Crystal record: YCrPt6 (P4/mmm)

The starting structure is a calculated one from the Alexandria database (agm005754094).

How was it computed?
PBEsol: plane-wave DFT (VASP), gave the structure
HSE06: hybrid DFT (our DFT code), at the PBEsol geometry

Computing times, on virtual CPUs of a shared AMD EPYC server
Method | k-points | One run
PBEsol (VASP) | 10×10×5 | not given
r2SCAN (our DFT code) | 10×10×5 | 96 s on 1 CPU
HSE06 (our DFT code) | 8×8×4 | 94 s on 12 CPUs
HSE12s (our DFT code) | 8×8×4 | 78 s on 12 CPUs
PBEsol+DMFT (w2dynamics) | 10×10×6 | not given
One run is the wall time to compute the 8-atom cell from scratch, at fixed geometry with those k-points, plus any analysis of its bands, orbitals and charges, which differs between methods. DMFT's k-points and times are for primitive cells, which can have fewer atoms, and one run covers its bands and all the iterations of its loop.

The anisotropy is the energy with the spins across an axis, as a mean over such directions, less that with them along it. Here that axis is the crystal's main axis of symmetry. It is the spin-orbit part alone, with no dipolar or shape energy, for a perfectly ordered crystal at 0 K, from the magnetic force theorem on a finer k-mesh than the one listed (in the first method, 16×16×8). In tests on 17 metals, PBEsol gave the measured sign for 16, but came within a factor of two for only 10. HSE06 tends to make a metal's bands too wide and its moments too large, so a GGA is often nearer to measurement. Bulk YCrPt6 was computed with parallel spins. At its relaxed geometry under PBEsol, the lower of two antiparallel starts ends within 15 meV per magnetic atom, so the true order is left open.

What does the calculation predict?
Property | PBEsol | HSE06
Formation energy (eV/atom) | −0.569 | n/a
Spin moment per atom (μB) | 0.31 | 0.26
Volume per atom (Å³) | 15.61 | n/a
Magnetocrystalline anisotropy (positive for an easy axis), in meV/atom | 0.133 | n/a

It has no band gap in PBEsol, and the states at the Fermi level are mainly Pt d and Cr d. It has none in HSE06 or HSE12s either. With levels on about a quarter more k-points along each axis than its usual fine mesh, PBEsol gives a magnetocrystalline anisotropy (positive for an easy axis) of 0.117 meV/atom. LDA in our DFT code disagrees on the magnetocrystalline anisotropy (positive for an easy axis), giving 0.071 meV/atom. Dynamical mean-field theory (PBEsol+DMFT in w2dynamics; U = 4.5 eV and J = 0.7 eV on Cr d) describes the paramagnet at 600 K. Such results depend on U and J. The paramagnet is a bad metal, in which d electrons of Cr scatter too strongly to form quasiparticles, so it has no mass enhancement. It has unscreened d moments of up to 3.6 μB.

What is known of its stability?
At 0 K, PBEsol in our DFT code finds no imaginary vibration at the zone centre.

Where are the atoms?
{"space_group": "P4/mmm (No. 123)", "abc_angstrom": [3.96, 3.96, 7.962], "angles": [90, 90, 90], "sites": [["Cr", "1b", 0, 0, 0.5], ["Y", "1a", 0, 0, 0], ["Pt", "1c", 0.5, 0.5, 0], ["Pt", "1d", 0.5, 0.5, 0.5], ["Pt", "4i", 0, 0.5, 0.2656]]}